Crystal record: AlAsO4 (C2221)

AlAsO4 was built from GaAsO4 (C2221) by replacing Ga by Al.

How was it computed?
r2SCAN: meta-GGA DFT (VASP), gave the structure
HSE06: hybrid DFT (VASP), relaxed for itself
PBEsol: plane-wave DFT (VASP), relaxed for itself

Computing times, on virtual CPUs of a shared Intel Xeon server
Method | k-points | One run
r2SCAN (VASP) | 5×5×3 | 2.7 min on 1 CPU
PBEsol (VASP) | 5×5×3 | 61 s on 1 CPU
MS2 (VASP) | 5×5×3 | 3.8 min on 1 CPU
SCAN0 (VASP) | 3×3×2 | 2.4 min on 16 CPUs
HSE06 (VASP) | 3×3×2 | 2.2 min on 16 CPUs
One run is the wall time to compute the 12-atom cell from scratch, at fixed geometry with those k-points, plus any analysis of its bands, orbitals and charges, which differs between methods. Semilocal runs correct the energies, forces and stresses of SCAN0 (VASP) and HSE06 (VASP) for a coarse k-mesh, and a single run's time leaves them out.

The HSE06 k-mesh is coarse, which can put its gap about 0.05 eV off.

Where are the atoms?
The crystal is orthorhombic (C2221). Its primitive cell in POSCAR format:
AlAsO4
1.0
3.5784 -3.5845 0
3.5784 3.5845 0
0 0 7.0973
O Al As
8 2 2
Direct
0.8503 0.2317 0.5563
0.1497 0.7683 0.0563
0.2317 0.8503 0.4437
0.7683 0.1497 0.9437
0.7286 0.6414 0.7977
0.2714 0.3586 0.2977
0.6414 0.7286 0.2023
0.3586 0.2714 0.7023
0.1826 0.1826 0.5
0.8174 0.8174 0
0.6802 0.3198 0.75
0.3198 0.6802 0.25

What does the calculation predict?
Band gap (eV): r2SCAN gives 4.87, HSE06 gives 6.20, PBEsol gives 3.96
Formation energy (eV/atom): r2SCAN gives −2.201, HSE06 gives −2.120, PBEsol gives −2.026
Volume per atom (Å³): r2SCAN gives 15.17, HSE06 gives 16.20, PBEsol gives 15.47
Mean static permittivity: PBEsol gives 4.6

In r2SCAN the gap is direct; the valence edge is mainly O p. Local-orbital LDA in the program SIESTA disagrees on the volume per atom, giving 13.12 Å³. SCAN+rVV10 in the program VASP has no result, as its relaxation didn't settle in 14 steps.

What has been measured?
A sample of this composition has been made, with a cell that fits P3121 (“The crystal structure of AlAsO4 at high pressure”, 1991).

What is known of its stability?
At 0 K, PBEsol finds no imaginary vibration at the zone centre.